Relaxed structures: PbCdSSe

In PbCdSSe, every Cd atom was replaced by Mg or Zn. Each began in the structure of PbCdSSe, and the atoms and the lattice relaxed within its symmetry.

PbCdSSe (Pmm2), unstable to distortion according to a learned potential, relaxed in r2SCAN (VASP):
{"group": "Pmm2", "cell": {"a": 4.342, "b": 4.56, "c": 6.487}, "sites": [["Cd", "1a", 0, 0, 0.9916], ["Pb", "1d", 0.5, 0.5, 0.516], ["S", "1c", 0.5, 0, 0.7805], ["Se", "1b", 0, 0.5, 0.2119]]}

PbCdSSe (Pmm2), unstable to distortion according to a learned potential, relaxed in LDA (Quantum ESPRESSO):
{"group": "Pmm2", "cell": {"a": 4.245, "b": 4.462, "c": 6.373}, "sites": [["Cd", "1a", 0, 0, 0.9916], ["Pb", "1d", 0.5, 0.5, 0.5165], ["S", "1c", 0.5, 0, 0.7813], ["Se", "1b", 0, 0.5, 0.2106]]}

PbMgSSe (Pmm2), unstable to distortion according to a learned potential, relaxed in r2SCAN (VASP):
{"group": "Pmm2", "cell": {"a": 4.228, "b": 4.476, "c": 6.429}, "sites": [["Mg", "1a", 0, 0, 0.9908], ["Pb", "1d", 0.5, 0.5, 0.5157], ["S", "1c", 0.5, 0, 0.7927], ["Se", "1b", 0, 0.5, 0.2009]]}

PbMgSSe (Pmm2), unstable to distortion according to a learned potential, relaxed in PBEsol (ABINIT):
{"group": "Pmm2", "cell": {"a": 4.227, "b": 4.501, "c": 6.316}, "sites": [["Mg", "1a", 0, 0, 0.9908], ["Pb", "1d", 0.5, 0.5, 0.5174], ["S", "1c", 0.5, 0, 0.79], ["Se", "1b", 0, 0.5, 0.2018]]}

PbMgSSe (Pmm2), unstable to distortion according to a learned potential, relaxed in LDA (Quantum ESPRESSO):
{"group": "Pmm2", "cell": {"a": 4.169, "b": 4.454, "c": 6.244}, "sites": [["Mg", "1a", 0, 0, 0.9915], ["Pb", "1d", 0.5, 0.5, 0.5179], ["S", "1c", 0.5, 0, 0.7901], ["Se", "1b", 0, 0.5, 0.2006]]}

PbZnSSe (Pmm2), unstable to distortion according to a learned potential, relaxed in r2SCAN (VASP):
{"group": "Pmm2", "cell": {"a": 4.065, "b": 4.262, "c": 6.521}, "sites": [["Pb", "1d", 0.5, 0.5, 0.5134], ["S", "1c", 0.5, 0, 0.8047], ["Se", "1b", 0, 0.5, 0.1918], ["Zn", "1a", 0, 0, 0.9901]]}

PbZnSSe (Pmm2), unstable to distortion according to a learned potential, relaxed in PBEsol (ABINIT):
{"group": "Pmm2", "cell": {"a": 4.036, "b": 4.239, "c": 6.46}, "sites": [["Pb", "1d", 0.5, 0.5, 0.514], ["S", "1c", 0.5, 0, 0.8046], ["Se", "1b", 0, 0.5, 0.1913], ["Zn", "1a", 0, 0, 0.99]]}

PbZnSSe (Pmm2), unstable to distortion according to a learned potential, relaxed in LDA (Quantum ESPRESSO):
{"group": "Pmm2", "cell": {"a": 3.973, "b": 4.168, "c": 6.429}, "sites": [["Pb", "1d", 0.5, 0.5, 0.5138], ["S", "1c", 0.5, 0, 0.8048], ["Se", "1b", 0, 0.5, 0.191], ["Zn", "1a", 0, 0, 0.9903]]}

PbMgSSe (Pmm2), held on the lattice of PbCdSSe, relaxed in r2SCAN (VASP):
{"group": "Pmm2", "cell": {"a": 4.343, "b": 4.56, "c": 6.487}, "sites": [["Mg", "1a", 0, 0, 0.9894], ["Pb", "1d", 0.5, 0.5, 0.5147], ["S", "1c", 0.5, 0, 0.7931], ["Se", "1b", 0, 0.5, 0.2028]]}

PbMgSSe (Pmm2), held on the lattice of PbCdSSe, relaxed in PBEsol (ABINIT):
{"group": "Pmm2", "cell": {"a": 4.306, "b": 4.527, "c": 6.416}, "sites": [["Mg", "1a", 0, 0, 0.9894], ["Pb", "1d", 0.5, 0.5, 0.5156], ["S", "1c", 0.5, 0, 0.7904], ["Se", "1b", 0, 0.5, 0.2045]]}

PbMgSSe (Pmm2), held on the lattice of PbCdSSe, relaxed in LDA (Quantum ESPRESSO):
{"group": "Pmm2", "cell": {"a": 4.245, "b": 4.462, "c": 6.372}, "sites": [["Mg", "1a", 0, 0, 0.9898], ["Pb", "1d", 0.5, 0.5, 0.5155], ["S", "1c", 0.5, 0, 0.7906], ["Se", "1b", 0, 0.5, 0.2041]]}
